Crystal record: Bi4Se3SCl4 (Pm)

Bi4Se3SCl4 was built from BiSCl (Pnma) by replacing 75% of the S by Se in an ordered pattern.

Method
Structure relaxed by PBE+D3(BJ) in the program Quantum ESPRESSO. Also run on that structure: the hybrid HSE06@PBE (GPAW). Relaxed separately: the machine-learned potential MACE-MPA-0+D3(BJ).

Computing times, on virtual CPUs of a shared server
Method | k-points | One run
PBE+D3(BJ) (Quantum ESPRESSO) | 4×7×3 | 3.4 min on 8 CPUs
HSE06@PBE (GPAW) | 2×4×2 | not given
MACE-MPA-0+D3(BJ) | n/a | under 1 s on 1 CPU
One run is the wall time to compute the 12-atom cell from scratch, at fixed geometry with those k-points, plus any analysis of its bands, orbitals and charges, which differs between methods.

The cell's proportions changed by 24% as it relaxed. The HSE06@PBE k-mesh misses a band edge, which was reached by a step of 0.16 eV along the PBE+D3(BJ) bands. Spin-orbit coupling is left out of the properties listed below, though the crystal holds Bi. The formation energy's elemental references include the S8 molecule.

Structure
The crystal is monoclinic (Pm). Its primitive cell in POSCAR format:
Bi4Se3SCl4
1.0
7.2229 0 0.0205
0 3.999 0
0.0289 0 11.2574
Se S Cl Bi
3 1 4 4
Direct
0.2199 0.75 0.9564
0.2782 0.25 0.4599
0.7177 0.75 0.5403
0.7989 0.25 0.0387
0.0288 0.25 0.7219
0.4646 0.75 0.2157
0.5363 0.25 0.7845
0.9617 0.75 0.2789
0.1399 0.25 0.1256
0.8569 0.75 0.8787
0.6382 0.25 0.3703
0.3591 0.75 0.6291

Stability
At 0 K, MACE-MPA-0+D3(BJ) finds no imaginary vibration in a supercell of 24 atoms.

Properties
Method | Band gap (eV) | Formation energy (eV/atom) | Volume per atom (Å³) | Bulk modulus (GPa)
PBE+D3(BJ) | 1.69 | −0.740 | 27.10 | n/a
HSE06@PBE | 2.36 | n/a | n/a | n/a
MACE-MPA-0+D3(BJ) | n/a | −0.815 | 27.50 | 26

In PBE+D3(BJ) the gap is nearly direct; the valence edge is mainly Se p and Cl p; the conduction edge is mainly Bi p.